Ba3HfZrTiO9 (P3m1)

Ba3HfZrTiO9 was modelled from Ba3HfZr2O9 (P-3m1) by replacing 50% of the Zr by Ti in an ordered pattern.

How was it computed?
Our DFT code relaxed the cell in r2SCAN, with our DFT code's soft PAW datasets, plane waves to 500 eV, Gaussian smearing of 0.02 eV. That geometry also served for the hybrid HSE06 (our DFT code). A copy was also relaxed with PBEsol (our DFT code).

Computing times, on virtual CPUs of a shared AMD EPYC server
Method | k-points | One run
r2SCAN (our DFT code) | 5×5×4 | 62 s on 1 CPU
PBEsol (our DFT code) | 5×5×4 | 42 s on 1 CPU
r2SCAN+D3(BJ)-ATM (our DFT code) | 5×5×4 | 28 s on 1 CPU
MGGAC (VASP) | 5×5×4 | not given
HSE06 (our DFT code) | 3×3×2 | 56 s on 1 CPU
RS-DDH+SOC (our DFT code) | 3×3×2 | 2.4 min on 4 CPUs
One run is the wall time to compute the 15-atom cell from scratch, at fixed geometry with those k-points, plus any analysis of its bands, orbitals and charges, which differs between methods. One run of RS-DDH+SOC (our DFT code) leaves out the run for its permittivity.

A static permittivity above about 25 can be sensitive to the pseudopotentials for Ba, Hf and Ti. Programs then differ by 10 to 40%, and two that agree can share an error.

Where are the atoms?
{"space_group": "P3m1 (No. 156)", "abc_angstrom": [5.829, 5.829, 7.145], "angles": [90, 90, 120], "sites": [["O", "3d", 0.0108, 0.5054, 0.9929], ["O", "3d", 0.1713, 0.3426, 0.6726], ["O", "3d", 0.332, 0.166, 0.3343], ["Ti", "1b", 0.3333, 0.6667, 0.8327], ["Zr", "1c", 0.6667, 0.3333, 0.1618], ["Ba", "1a", 0, 0, 0.9971], ["Ba", "1b", 0.3333, 0.6667, 0.3337], ["Ba", "1c", 0.6667, 0.3333, 0.6696], ["Hf", "1a", 0, 0, 0.506]]}

What is known of its stability?
At 0 K, r2SCAN finds no imaginary vibration at the zone centre.

What does the calculation predict?
Method | Band gap (eV) | Formation energy (eV/atom) | Volume per atom (Å³) | Mean static permittivity
r2SCAN | 3.06 | −3.551 | 14.01 | 74.6
HSE06 | 4.13 | n/a | n/a | n/a
PBEsol | 2.63 | −3.342 | 13.78 | 80.9

In r2SCAN the gap is indirect; the valence edge is mainly O p; the conduction edge is mainly Ti d. In VASP, PBEsol gives a mean static permittivity of 72.0 (while in our DFT code it gives 80.9).